Relaxed structures: In2Ga2AlAs5

One point defect at a time was put into In2Ga2AlAs5: As-on-Ga antisite (site 2 of 2); Al-on-As antisite (next to 1 Al and 3 In); Al-on-In antisite (site 1 of 2). The perfect cell has 40 atoms. Its lattice was held, and the atoms relaxed.

A neutral As-on-Ga antisite (site 2 of 2) in In2Ga2AlAs5 (R3m), 40-atom cell, relaxed in PBE:
{"group": "R3m", "cell": {"a": 8.368, "c": 51.429}, "sites": [["Al", "3a", 0, 0, 0.4973], ["Al", "9b", 0.0026, 0.5013, 0.4971], ["As", "3a", 0, 0, 0.099], ["As", "3a", 0, 0, 0.149], ["As", "3a", 0, 0, 0.3541], ["As", "3a", 0, 0, 0.5452], ["As", "3a", 0, 0, 0.7515], ["As", "3a", 0, 0, 0.9494], ["As", "9b", 0.0005, 0.5003, 0.1491], ["As", "9b", 0.1667, 0.3334, 0.688], ["As", "9b", 0.167, 0.334, 0.283], ["As", "9b", 0.1675, 0.335, 0.8783], ["As", "9b", 0.1746, 0.3493, 0.0847], ["Ga", "3a", 0, 0, 0.7028], ["Ga", "9b", 0.1671, 0.3343, 0.0359], ["Ga", "9b", 0.168, 0.3361, 0.434], ["In", "3a", 0, 0, 0.3022], ["In", "3a", 0, 0, 0.8976], ["In", "9b", 0.1669, 0.3339, 0.2314], ["In", "9b", 0.167, 0.3341, 0.6359]]}

A neutral Al-on-As antisite (next to 1 Al and 3 In) in In2Ga2AlAs5 (R3m), 40-atom cell, spin-polarized, relaxed in PBE:
{"group": "R3m", "cell": {"a": 8.368, "c": 51.429}, "sites": [["Al", "3a", 0, 0, 0.0422], ["Al", "3a", 0, 0, 0.9935], ["Al", "9b", 0.1668, 0.3336, 0.3301], ["As", "3a", 0, 0, 0.2501], ["As", "3a", 0, 0, 0.4488], ["As", "3a", 0, 0, 0.6488], ["As", "3a", 0, 0, 0.8561], ["As", "9b", 0.0008, 0.5004, 0.2517], ["As", "9b", 0.0039, 0.502, 0.4509], ["As", "9b", 0.1674, 0.3349, 0.1878], ["As", "9b", 0.1685, 0.3369, 0.9811], ["As", "9b", 0.1687, 0.3373, 0.3785], ["Ga", "3a", 0, 0, 0.202], ["Ga", "3a", 0, 0, 0.6003], ["Ga", "9b", 0.0018, 0.5009, 0.2034], ["Ga", "9b", 0.1685, 0.337, 0.9327], ["In", "3a", 0, 0, 0.397], ["In", "3a", 0, 0, 0.8048], ["In", "9b", 0.168, 0.3361, 0.136], ["In", "9b", 0.1694, 0.3388, 0.7332]]}

A neutral Al-on-In antisite (site 1 of 2) in In2Ga2AlAs5 (R3m), 40-atom cell, relaxed in PBE:
{"group": "R3m", "cell": {"a": 8.368, "c": 51.429}, "sites": [["Al", "3a", 0, 0, 0.497], ["Al", "3a", 0, 0, 0.8973], ["Al", "9b", 0.0024, 0.5012, 0.4979], ["As", "3a", 0, 0, 0.1502], ["As", "3a", 0, 0, 0.3547], ["As", "3a", 0, 0, 0.545], ["As", "3a", 0, 0, 0.751], ["As", "3a", 0, 0, 0.9461], ["As", "9b", 0.0005, 0.5002, 0.9496], ["As", "9b", 0.0009, 0.5005, 0.7517], ["As", "9b", 0.0152, 0.5076, 0.5463], ["As", "9b", 0.167, 0.3339, 0.4823], ["As", "9b", 0.1676, 0.3352, 0.6871], ["Ga", "3a", 0, 0, 0.1011], ["Ga", "3a", 0, 0, 0.7022], ["Ga", "9b", 0.0011, 0.5005, 0.7031], ["Ga", "9b", 0.167, 0.3341, 0.4335], ["In", "3a", 0, 0, 0.3027], ["In", "9b", 0.0008, 0.5004, 0.8979], ["In", "9b", 0.169, 0.3381, 0.6349]]}
